Relaxed structures: Pd2GeSi

The amount of Zn in Pd2GeSi was varied, by putting it in place of one Si atom in cells of 32 and 16 atoms. In each cell the atoms and the lattice relaxed.

Zn substituting for Si in Pd2GeSi (P21/m), 12.5% Zn, relaxed in PBEsol (VASP):
32
Lattice="-5.7003 0 6.2529 5.6992 0 6.2518 -5.6997 6.8184 0.0005" pbc="T T T"
Pd -5.758 5.975 1.136
Pd -2.837 2.605 1.853
Ge 1.097 0.852 2.638
Ge -4.695 4.256 2.691
Ge -1.053 2.519 3.617
Ge -6.753 6.004 3.618
Pd -2.92 0.852 4.318
Pd 2.887 0.852 4.385
Pd -2.85 4.24 4.405
Pd 0.136 0.852 5.081
Pd -5.643 4.258 5.119
Pd 0.057 4.265 5.119
Si -3.881 2.523 5.838
Si 1.818 2.559 5.815
Si -9.581 6 5.839
Si -3.882 5.964 5.816
Zn -1.835 0.852 6.696
Si 3.891 0.852 6.706
Si -1.791 4.225 6.675
Si -7.491 4.298 6.675
Pd -5.759 2.548 7.389
Pd -0.018 2.59 7.384
Pd -5.718 5.933 7.384
Pd -2.837 5.918 8.105
Pd -2.904 2.677 8.166
Pd -8.604 5.846 8.167
Ge 1.026 0.852 8.847
Ge -4.695 4.267 8.943
Ge -1.048 2.562 9.818
Ge -6.747 5.961 9.819
Pd -2.851 4.283 10.657
Pd 0.025 0.852 11.362

Zn substituting for Si in Pd2GeSi (P21/m), 25% Zn, relaxed in PBEsol (VASP):
16
Lattice="-5.7069 -3.3809 0.0035 5.7069 -3.3809 -0.0035 -0.0037 3.3809 6.2964" pbc="T T T"
Zn -1.812 -2.536 0.45
Si 3.902 -2.536 0.41
Pd -0.02 -4.317 1.149
Pd -0.02 -0.754 1.149
Pd 2.81 -0.974 1.912
Pd -2.897 -0.716 1.915
Ge -4.576 -2.536 2.694
Ge 0.933 -2.536 2.657
Ge 4.641 -0.917 3.605
Ge -1.066 -0.774 3.608
Pd -2.803 -2.536 4.41
Pd 2.761 -2.536 4.388
Pd 0.006 -2.536 5.113
Pd 0.152 0.845 5.136
Si 1.833 -0.86 5.886
Si -3.874 -0.83 5.89
